Crystal record: Rb2SnZn2Te4 (C2/m)

Rb2SnZn2Te4 was modelled from Cs2SnZn2Te4 (C2/m) by replacing Cs by Rb.

Method
We optimised the atoms and lattice with plane-wave HSE06 in our DFT code, keeping the symmetry. For comparison we relaxed it with r2SCAN (our DFT code), r2SCAN+SOC (our DFT code) and PBEsol+U (VASP; U = 5 eV on Zn d).

Computing times, on virtual CPUs of a shared AMD EPYC server
Method | k-points | One run
HSE06 (our DFT code) | 4×4×2 | 56 s on 2 CPUs
r2SCAN (our DFT code) | 5×5×3 | 1.7 min on 1 CPU
PBEsol+U (VASP) | 5×5×3 | not given
SCAN+rVV10 (VASP) | 5×5×3 | not given
r2SCAN+SOC (our DFT code) | 5×5×3 | 56 s on 4 CPUs
HISS (our DFT code) | 4×4×2 | 54 s on 2 CPUs
One run is the wall time to compute the 9-atom cell from scratch, at fixed geometry with those k-points, plus any analysis of its bands, orbitals and charges, which differs between methods. Semilocal runs correct the energies, forces and stresses of HSE06 (our DFT code) and HISS (our DFT code) for a coarse k-mesh, and a single run's time leaves them out.

The HSE06 k-mesh is coarse, which can put its gap about 0.05 eV off.

Structure
The crystal is monoclinic (C2/m). Its primitive cell in extended XYZ format, in Å:
9
Lattice="0 -4.5021 0 -8.4745 2.2511 0.011 2.9138 0 -8.2152" pbc="T T T"
Zn -0.06 -2.251 -8.005
Zn -5.501 0 -0.199
Sn 0 0 0
Te -2.597 -2.251 -6.842
Te -2.964 0 -1.362
Te 1.842 -2.251 -6.233
Te -7.402 0 -1.971
Rb -4.985 -2.251 -3.713
Rb -0.576 0 -4.491

Zn has 4 Te at 2.60 to 2.79 Å; Sn has 6 Te at 3.19 to 3.26 Å.

Stability
At 0 K, HSE06 finds no imaginary vibration at the zone centre.

Properties
Property | HSE06 | r2SCAN | r2SCAN+SOC | PBEsol+U
Band gap (eV) | 1.01 | 0.63 | 0.61 | 0.45
Formation energy (eV/atom) | −0.740 | −0.751 | −0.741 | n/a
Volume per atom (Å³) | 34.81 | 34.54 | 34.55 | 32.97
Harmonic-mean hole mass (m_e) | n/a | n/a | n/a | 0.55
Highest TO phonon at Γ (cm⁻¹) | 195 | 195 | n/a | n/a

In HSE06 the gap is indirect.